Relaxed structures: W3Mo3Ni2

One point defect at a time was put into W3Mo3Ni2: Ni vacancy (next to 8 Mo and 4 W); W vacancy (next to 4 Mo, 4 Ni and 4 W). The perfect cell has 32 atoms. Its lattice was held, and the atoms relaxed.

A neutral Ni vacancy (next to 8 Mo and 4 W) in W3Mo3Ni2 (P4mm), 32-atom cell, relaxed in r2SCAN:
{"group": "I4mm", "cell": {"a": 7.72, "c": 15.484}, "sites": [["Mo", "8c", 0.2464, 0.2464, 0.2511], ["Mo", "8d", 0, 0.2493, 0.3754], ["Mo", "8d", 0, 0.2501, 0.8742], ["Ni", "2a", 0, 0, 0.5021], ["Ni", "2a", 0, 0, 0.7486], ["Ni", "2a", 0, 0, 0.9995], ["Ni", "4b", 0, 0.5, 0.0009], ["Ni", "4b", 0, 0.5, 0.2487], ["W", "8c", 0.2498, 0.2498, 0.999], ["W", "8d", 0, 0.2487, 0.125], ["W", "8d", 0, 0.2502, 0.6257]]}

A neutral Ni vacancy (next to 8 Mo and 4 W) in W3Mo3Ni2 (P4mm), 32-atom cell, relaxed in PBEsol:
{"group": "I4mm", "cell": {"a": 7.681, "c": 15.408}, "sites": [["Mo", "8c", 0.2465, 0.2465, 0.2513], ["Mo", "8d", 0, 0.2492, 0.3752], ["Mo", "8d", 0, 0.2502, 0.874], ["Ni", "2a", 0, 0, 0.5018], ["Ni", "2a", 0, 0, 0.7491], ["Ni", "2a", 0, 0, 0.9992], ["Ni", "4b", 0, 0.5, 0.0006], ["Ni", "4b", 0, 0.5, 0.2491], ["W", "8c", 0.2498, 0.2498, 0.9988], ["W", "8d", 0, 0.2488, 0.1251], ["W", "8d", 0, 0.2502, 0.6259]]}

A neutral Ni vacancy (next to 8 Mo and 4 W) in W3Mo3Ni2 (P4mm), 32-atom cell, relaxed in r2SCAN+rVV10:
{"group": "I4mm", "cell": {"a": 7.7, "c": 15.444}, "sites": [["Mo", "8c", 0.2463, 0.2463, 0.2511], ["Mo", "8d", 0, 0.2492, 0.3753], ["Mo", "8d", 0, 0.2501, 0.8741], ["Ni", "2a", 0, 0, 0.5022], ["Ni", "2a", 0, 0, 0.7487], ["Ni", "2a", 0, 0, 0.9994], ["Ni", "4b", 0, 0.5, 0.0009], ["Ni", "4b", 0, 0.5, 0.2488], ["W", "8c", 0.2498, 0.2498, 0.999], ["W", "8d", 0, 0.2486, 0.1251], ["W", "8d", 0, 0.2503, 0.6258]]}

A neutral W vacancy (next to 4 Mo, 4 Ni and 4 W) in W3Mo3Ni2 (P4mm), 32-atom cell, relaxed in r2SCAN:
{"group": "I4mm", "cell": {"a": 7.72, "c": 15.484}, "sites": [["Mo", "2a", 0, 0, 0.0014], ["Mo", "2a", 0, 0, 0.5], ["Mo", "4b", 0, 0.5, 0.0018], ["Mo", "8d", 0, 0.2443, 0.6287], ["Mo", "8d", 0, 0.2523, 0.1241], ["Ni", "8c", 0.2481, 0.2481, 0.2515], ["Ni", "8c", 0.2489, 0.2489, 0.9983], ["W", "2a", 0, 0, 0.2504], ["W", "4b", 0, 0.5, 0.2483], ["W", "8d", 0, 0.2446, 0.8704], ["W", "8d", 0, 0.2545, 0.3768]]}

A neutral W vacancy (next to 4 Mo, 4 Ni and 4 W) in W3Mo3Ni2 (P4mm), 32-atom cell, relaxed in PBEsol:
{"group": "I4mm", "cell": {"a": 7.681, "c": 15.408}, "sites": [["Mo", "2a", 0, 0, 0.0001], ["Mo", "2a", 0, 0, 0.5018], ["Mo", "4b", 0, 0.5, 0.0018], ["Mo", "8d", 0, 0.2442, 0.1287], ["Mo", "8d", 0, 0.2526, 0.6238], ["Ni", "8c", 0.2483, 0.2483, 0.7511], ["Ni", "8c", 0.2492, 0.2492, 0.4988], ["W", "2a", 0, 0, 0.7497], ["W", "4b", 0, 0.5, 0.2482], ["W", "8d", 0, 0.245, 0.3708], ["W", "8d", 0, 0.254, 0.8767]]}

A neutral W vacancy (next to 4 Mo, 4 Ni and 4 W) in W3Mo3Ni2 (P4mm), 32-atom cell, relaxed in r2SCAN+rVV10:
{"group": "I4mm", "cell": {"a": 7.7, "c": 15.444}, "sites": [["Mo", "2a", 0, 0, 0.0015], ["Mo", "2a", 0, 0, 0.5], ["Mo", "4b", 0, 0.5, 0.0018], ["Mo", "8d", 0, 0.2439, 0.6289], ["Mo", "8d", 0, 0.2524, 0.124], ["Ni", "8c", 0.2482, 0.2482, 0.2514], ["Ni", "8c", 0.2489, 0.2489, 0.9983], ["W", "2a", 0, 0, 0.2503], ["W", "4b", 0, 0.5, 0.2483], ["W", "8d", 0, 0.2445, 0.8703], ["W", "8d", 0, 0.2545, 0.3767]]}
